Relaxed structures: Ag2SnSb

One point defect at a time was put into Ag2SnSb: Sn-on-Ag antisite (site 2 of 2); Ag-on-Sn antisite; H interstitial. The perfect cell has 32 atoms. Its lattice was held, and the atoms relaxed.

Ag2SnSb (P21/m), relaxed in r2SCAN:
{"group": "P2_1/m", "cell": {"a": 6.266, "b": 3.408, "c": 8.631, "beta": 103.67}, "sites": [["Ag", "2e", 0.1924, 0.75, 0.5055], ["Ag", "2e", 0.3112, 0.25, 0.9955], ["Sb", "2e", 0.0168, 0.25, 0.2214], ["Sn", "2e", 0.4863, 0.75, 0.2832]]}

Ag2SnSb (P21/m), relaxed in PBEsol:
{"group": "P2_1/m", "cell": {"a": 6.406, "b": 3.237, "c": 8.416, "beta": 100.74}, "sites": [["Ag", "2e", 0.184, 0.75, 0.4982], ["Ag", "2e", 0.317, 0.25, 0.004], ["Sb", "2e", 0.0026, 0.25, 0.2107], ["Sn", "2e", 0.4994, 0.25, 0.706]]}

A neutral Sn-on-Ag antisite (site 2 of 2) in Ag2SnSb (P21/m), 32-atom cell, relaxed in r2SCAN:
32
Lattice="6.7594 6.2442 1.0165 -6.7986 6.2719 -0.3956 -0.8554 -4.6376 8.1216" pbc="T T T"
Ag -0.965 1.967 0.021
Ag -4.156 8.231 0.001
Ag 0.833 4.257 0.31
Ag -1.09 8.172 0.333
Sn 0.814 10.545 0.618
Ag 2.726 8.164 0.731
Sb 0.664 0.447 1.862
Sb -2.877 6.427 1.967
Sn -4.331 3.556 2.216
Sb 0.641 6.659 2.2
Sn -1.081 3.732 2.483
Sb 4.131 6.413 2.697
Sn 2.256 3.725 2.831
Sn -1.308 9.808 2.843
Ag -2.775 1.948 4.003
Ag -4.875 5.81 4.04
Ag -1.104 -0.456 4.121
Ag 0.414 2.006 4.286
Ag -1.24 5.942 4.406
Ag 0.389 8.288 4.647
Ag 3.593 1.935 4.666
Ag 2.024 5.935 4.746
Sn -3.168 4.29 5.853
Sn 0.223 -2.136 6.039
Sb -4.755 1.443 6.084
Sn 0.217 4.15 6.226
Sb -1.459 1.356 6.523
Sn 3.606 4.277 6.559
Sb -1.699 7.695 6.715
Sb 1.784 1.35 6.861
Ag -3.345 -0.294 8.028
Ag 3.312 -0.308 8.722

A neutral Sn-on-Ag antisite (site 2 of 2) in Ag2SnSb (P21/m), 32-atom cell, relaxed in PBEsol:
32
Lattice="6.439 6.3913 0.7927 -6.4383 6.4176 -0.5485 -0.857 -4.9936 8.1301" pbc="T T T"
Ag -2.389 4.375 -0.137
Ag 0.8 4.38 0.215
Sn 0.804 10.757 0.306
Ag 3.993 4.362 0.528
Sb -2.646 6.61 1.605
Sb 0.624 0.418 1.829
Sb 0.629 6.769 1.904
Sn -4.224 3.548 2.2
Sb 3.895 6.597 2.286
Sn -1.029 3.658 2.417
Sn -1.134 9.946 2.644
Sn 2.134 3.651 2.746
Ag -4.497 5.9 3.795
Ag -2.7 1.877 3.917
Ag -1.187 -0.511 4.018
Ag -1.264 5.974 4.1
Ag 0.374 1.852 4.259
Ag 2.026 5.968 4.442
Ag 0.373 8.253 4.391
Ag 3.452 1.864 4.558
Sn -2.996 4.222 5.624
Sn 0.2 -2.231 5.843
Sn 0.217 4.163 5.806
Sb -4.58 1.244 6.038
Sn 3.4 4.209 6.29
Sb -1.474 1.122 6.473
Sb -1.586 7.642 6.472
Sb 1.722 1.116 6.805
Ag -4.87 3.454 7.841
Ag -1.666 -2.957 8.052
Ag -1.771 3.409 8.182
Ag 1.67 3.402 8.54

A neutral Ag-on-Sn antisite in Ag2SnSb (P21/m), 32-atom cell, relaxed in r2SCAN:
32
Lattice="6.7594 6.2442 1.0165 -6.7986 6.2719 -0.3956 -0.8554 -4.6376 8.1216" pbc="T T T"
Ag -0.932 1.986 0.034
Ag -4.191 8.25 0.007
Ag -1.014 8.209 0.316
Ag 0.811 10.522 0.642
Ag 2.655 8.202 0.698
Sb 0.661 0.31 1.879
Sb -2.769 6.49 1.974
Sn -4.458 3.682 2.135
Sb 0.64 6.589 2.208
Sn -1.109 3.709 2.431
Sb 4.023 6.476 2.681
Sn 2.293 3.702 2.785
Sn -1.167 9.934 2.79
Ag -2.924 1.948 3.988
Ag -4.909 5.841 4.073
Ag -1.077 -0.425 4.16
Ag 0.414 2.068 4.29
Ag -1.225 5.86 4.461
Ag 0.395 8.29 4.593
Ag 3.742 1.934 4.683
Ag 1.998 5.853 4.797
Sn -3.328 4.233 5.85
Ag 0.221 -2.204 6.057
Sb -4.98 1.418 6.118
Sn 0.199 4.179 6.392
Sb -1.481 1.342 6.468
Sn 3.762 4.219 6.589
Sb 1.817 1.335 6.812
Sb -1.486 7.669 6.794
Ag -3.42 -0.276 7.994
Ag -0.014 -0.36 8.355
Ag 3.392 -0.29 8.704

A neutral Ag-on-Sn antisite in Ag2SnSb (P21/m), 32-atom cell, relaxed in PBEsol:
32
Lattice="6.439 6.3913 0.7927 -6.4383 6.4176 -0.5485 -0.857 -4.9936 8.1301" pbc="T T T"
Ag -2.415 4.416 -0.16
Ag 0.802 4.383 0.201
Ag 0.802 10.786 0.32
Ag 4.023 4.403 0.511
Sb -2.61 6.677 1.636
Sb 0.624 0.267 1.822
Sb 0.628 6.77 1.918
Sn -4.254 3.604 2.062
Sb 3.853 6.664 2.309
Sn -1.052 3.649 2.402
Sn -1.077 10.002 2.515
Sn 2.159 3.642 2.736
Ag -4.578 5.874 3.814
Ag -2.776 1.846 3.92
Ag -1.112 -0.538 4.053
Ag -1.241 5.924 4.142
Ag 0.376 1.899 4.242
Ag 0.378 8.307 4.341
Ag 1.995 5.917 4.479
Ag 3.526 1.833 4.576
Sn -3.164 4.188 5.608
Ag 0.189 -2.297 5.949
Sn 0.199 4.215 5.985
Sb -4.735 1.207 6.056
Sn 3.567 4.175 6.309
Sb -1.452 1.114 6.423
Sb -1.439 7.605 6.522
Sb 1.711 1.107 6.753
Ag -4.875 3.461 7.864
Ag -1.666 -2.95 8.076
Ag -1.72 3.45 8.128
Ag 1.632 3.443 8.477

A neutral H interstitial in Ag2SnSb (P21/m), 32-atom cell, relaxed in r2SCAN:
33
Lattice="6.7594 6.2442 1.0165 -6.7986 6.2719 -0.3956 -0.8554 -4.6376 8.1216" pbc="T T T"
Ag -0.857 1.981 0.046
Ag -4.259 8.306 -0.029
Ag 2.513 8.292 0.677
H -0.974 9.781 1.319
Sb 0.68 0.303 1.91
Sb -2.777 6.577 1.89
Sn -4.497 3.795 2
Sb 0.66 6.57 2.247
Sn -1.11 3.72 2.502
Sb 4.007 6.554 2.569
Sn 2.309 3.781 2.709
Sn -1.18 9.964 3.303
Ag -3.091 2.118 3.913
Ag -1.284 -0.158 4.103
Ag -4.753 5.904 4.056
Ag 0.532 2.111 4.291
Ag -1.3 5.993 4.377
Ag 3.587 2.014 4.664
Ag 0.602 8.278 4.665
Ag 2.144 5.89 4.774
Sn -3.184 4.306 5.882
Sn 0.212 -1.991 5.963
Sb -4.862 1.421 6.191
Sn 0.226 4.299 6.237
Sb -1.522 1.486 6.417
Sn 3.62 4.26 6.63
Sb -1.538 7.717 6.698
Sb 1.793 1.407 6.884
Ag -3.293 -0.274 8.032
Ag -0.129 -0.281 8.361
Ag -1.725 3.555 8.41
Ag -0.072 5.993 8.633
Ag 3.419 -0.272 8.684

A neutral H interstitial in Ag2SnSb (P21/m), 32-atom cell, relaxed in PBEsol:
33
Lattice="6.439 6.3913 0.7927 -6.4383 6.4176 -0.5485 -0.857 -4.9936 8.1301" pbc="T T T"
Ag -2.381 4.448 -0.147
Ag 0.768 4.442 0.181
H -0.889 10.057 0.918
Sb -2.601 6.743 1.586
Sb 0.621 0.334 1.775
Sb 0.636 6.737 1.924
Sn -4.287 3.713 2.012
Sb 3.857 6.732 2.234
Sn -1.057 3.704 2.408
Sn 2.186 3.7 2.686
Sn -1.105 10.075 2.996
Ag -4.511 5.978 3.763
Ag -2.88 1.991 3.858
Ag -1.232 -0.301 4.016
Ag -1.229 6.041 4.103
Ag 0.422 1.984 4.202
Ag 2.053 5.965 4.447
Ag 0.519 8.303 4.402
Ag 3.447 1.892 4.584
Sn -3.021 4.282 5.572
Sn 0.209 -2.145 5.855
Sn 0.216 4.275 5.909
Sb -4.67 1.205 6.116
Sn 3.41 4.253 6.31
Sb -1.478 1.229 6.403
Sb -1.477 7.616 6.518
Sb 1.705 1.192 6.78
Ag -4.875 3.506 7.828
Ag -1.656 -2.905 8.034
Ag -1.652 3.457 8.116
Ag -0.028 5.859 8.398
Ag 1.562 3.492 8.499
Ag 3.149 -0.552 8.607
